Li4SiGeS6 (P1)

This crystal was modelled from Cu2SiS3 (Cc) by replacing 50% of the Si by Ge in an ordered pattern, then replacing Cu by Li.

The geometry is from r2SCAN (VASP, 520 eV cutoff). Single-point runs followed with G0W0@r2SCAN (VASP). Values from PBEsol (VASP) follow a separate relaxation.

Computing times, on virtual CPUs of a shared Intel Xeon server
Method | k-points | One run
r2SCAN (VASP) | 5×5×4 | not given
r2SCAN (GPAW) | 5×5×4 | 4.6 min on 8 CPUs
PBEsol (VASP) | 5×5×4 | not given
MS2 (VASP) | 5×5×4 | not given
TASK (VASP) | 5×5×4 | not given
DD-PBE0 (VASP) | 3×3×2 | not given
HSE06 (VASP) | 3×3×3 | not given
G0W0@r2SCAN (VASP) | 3×3×2 | not given
evGW0@r2SCAN (VASP) | 2×2×2 | not given
One run is the wall time to compute the 12-atom cell from scratch, at fixed geometry with those k-points, plus any analysis of its bands, orbitals and charges, which differs between methods. One run of DD-PBE0 (VASP) leaves out the run for its permittivity. Semilocal runs correct the energies, forces and stresses of HSE06 (VASP) for a coarse k-mesh, and a single run's time leaves them out.

The G0W0@r2SCAN k-mesh misses a band edge, which was reached by a step of 0.11 eV along the r2SCAN bands. The formation energy's elemental references include the S8 molecule.

The crystal is triclinic (P1). Its primitive cell in POSCAR format:
Li4SiGeS6
1.0
3.266 -5.9485 0.1313
3.2539 5.9411 0.1413
-1.7923 0.0083 6.0526
Ge Si S Li
1 1 6 4
Direct
0.6126 0.449 0.0255
0.4412 0.607 0.5232
0.952 0.7909 0.106
0.7703 0.9318 0.6008
0.161 0.6131 0.6173
0.6184 0.155 0.12
0.3236 0.4679 0.166
0.4628 0.3288 0.6515
0.9018 0.0874 0.9903
0.0834 0.8984 0.4972
0.7599 0.2591 0.5048
0.2614 0.7599 0.0024

At 0 K, the machine-learned potential PET-OMat-S finds no imaginary vibration at the zone centre.

Property | r2SCAN | G0W0@r2SCAN | PBEsol
Band gap (eV) | 3.05 | 4.68 | 2.61
Formation energy (eV/atom) | −1.141 | n/a | −0.994
Volume per atom (Å³) | 19.79 | n/a | 19.53
Harmonic-mean electron mass (m_e) | 1.302 | n/a | 1.235

In r2SCAN the gap is indirect; the valence edge is mainly S p; the conduction edge is mainly S p and Ge s. The self-consistent evGW0@r2SCAN in the program VASP gives a band gap of 4.88 eV.